Relaxed structures: RhCo4Ni2

Films of RhCo4Ni2 with (11-20) faces were cut to different thicknesses. Each has the bulk's composition, and bare surfaces. The in-plane lattice was held at the bulk's, and all atoms relaxed.

The (11-20) surface of RhCo4Ni2 (R3m), 3.8 Å film, spin-polarized, relaxed in PBE:
21
Lattice="14.4549 0.0011 0 -0.4495 4.3906 0 0 0 15.5489" pbc="T T F"
Rh 8.088 1.582 6.47
Ni 1.939 0.92 6.621
Co 5.797 2.827 6.649
Ni 3.687 4.092 6.624
Co 10.399 0.323 6.651
Co -0.208 2.179 6.653
Co 12.088 3.448 6.656
Co 6.056 0.674 7.774
Co 12.327 1.264 7.774
Ni 3.875 1.895 7.774
Co 10.126 2.504 7.774
Ni 1.735 3.11 7.774
Rh 7.863 3.773 7.774
Co -0.412 4.346 7.774
Co 10.399 0.323 8.898
Ni 1.939 0.92 8.928
Co -0.208 2.179 8.896
Co 5.797 2.827 8.899
Co 12.088 3.448 8.893
Ni 3.687 4.092 8.925
Rh 8.088 1.582 9.079

The (11-20) surface of RhCo4Ni2 (R3m), 5.1 Å film, spin-polarized, relaxed in PBE:
28
Lattice="14.4549 0.0011 0 -0.4495 4.3906 0 0 0 16.8233" pbc="T T F"
Rh 8.093 1.555 6.398
Co 10.388 0.268 6.683
Ni 1.934 0.971 6.674
Co -0.212 2.203 6.726
Co 5.819 2.847 6.687
Co 12.083 3.428 6.722
Ni 3.692 4.094 6.669
Co 0.008 0.011 7.731
Co 6.06 0.656 7.713
Co 12.3 1.233 7.74
Ni 3.895 1.918 7.731
Co 10.14 2.456 7.704
Ni 1.732 3.152 7.724
Rh 7.874 3.753 7.722
Co 10.364 0.261 9.119
Ni 1.957 0.956 9.1
Rh 8.099 1.557 9.101
Co -0.217 2.206 9.092
Co 5.835 2.852 9.11
Co 12.075 3.429 9.083
Ni 3.671 4.113 9.092
Co 0.012 0.008 10.097
Co 6.044 0.652 10.136
Co 12.308 1.233 10.101
Co 10.164 2.463 10.14
Ni 1.709 3.167 10.149
Ni 3.917 1.899 10.154
Rh 7.868 3.75 10.425

The (11-20) surface of RhCo4Ni2 (R3m), 6.4 Å film, spin-polarized, relaxed in PBE:
35
Lattice="14.4549 0.0011 0 -0.4495 4.3906 0 0 0 18.0977" pbc="T T F"
Rh 8.1 1.564 6.419
Co 10.414 0.311 6.664
Ni 1.929 0.943 6.677
Co -0.215 2.196 6.709
Co 5.795 2.818 6.672
Co 12.094 3.442 6.701
Ni 3.68 4.089 6.674
Co 6.047 0.644 7.749
Co 10.161 2.496 7.737
Rh 7.877 3.757 7.663
Co 12.317 1.247 7.781
Ni 3.882 1.898 7.763
Ni 1.725 3.142 7.761
Co -0.441 4.383 7.77
Co 10.397 0.291 9.049
Ni 1.939 0.951 9.049
Rh 8.093 1.561 9.049
Co -0.212 2.221 9.049
Co 5.81 2.818 9.049
Co 12.071 3.439 9.049
Ni 3.682 4.101 9.049
Co 6.047 0.644 10.349
Co 12.317 1.247 10.316
Ni 3.882 1.898 10.335
Ni 1.725 3.142 10.336
Co -0.441 4.383 10.327
Co 10.161 2.496 10.361
Rh 7.877 3.757 10.435
Co 10.414 0.311 11.434
Ni 1.929 0.943 11.421
Co -0.215 2.196 11.389
Co 5.795 2.818 11.425
Co 12.094 3.442 11.397
Ni 3.68 4.089 11.424
Rh 8.1 1.564 11.679
